Ge4TeS3Se4 (P3m1)

Ge4TeS3Se4 was modelled from PtSSe (P3m1; itself made from PtSe2 by substitution) by replacing 25% of the S by Te in an ordered pattern, then replacing Pt by Ge.

How was it computed?
Structure relaxed by PBEsol in the program GPAW. Also run on that structure: SCAN (VASP).

Computing times, on virtual CPUs of a shared server
Method | k-points | One run
PBEsol (GPAW) | 5×5×6 | 3 min on 2 CPUs
SCAN (VASP) | 5×5×6 | not given
One run is the wall time to compute the 12-atom cell from scratch, at fixed geometry with those k-points, plus any analysis of its bands, orbitals and charges, which differs between methods.

The cell's proportions changed by 31% as it relaxed. The density of states is a broadened average over interpolated bands, and can be 20% or more from the value at the Fermi level itself. The formation energy's elemental references include the S8 molecule.

Where are the atoms?
The crystal is trigonal, P3m1 (No. 156), with a = 7.075 Å, c = 6.139 Å. Its sites are Te 1a (0, 0, 0.710); S 3d (0.5024, 0.0047, 0.773); Se 3d (0.1698, 0.3396, 0.244), 1c (2/3, 1/3, 0.249); Ge 3d (0.3397, 0.1699, 0.000), 1b (1/3, 2/3, 0.988).

What does the calculation predict?
Property | PBEsol | SCAN
Formation energy (eV/atom) | −0.163 | n/a
Volume per atom (Å³) | 22.18 | n/a
Density of states within 0.4 eV of E_F (states/eV per atom) | 0.30 | 0.24

It has no band gap in PBEsol, and the states at the Fermi level are mainly Se p and S p. The machine-learned potential PET-OMat-S has no result, as it relaxes the parent to another structure.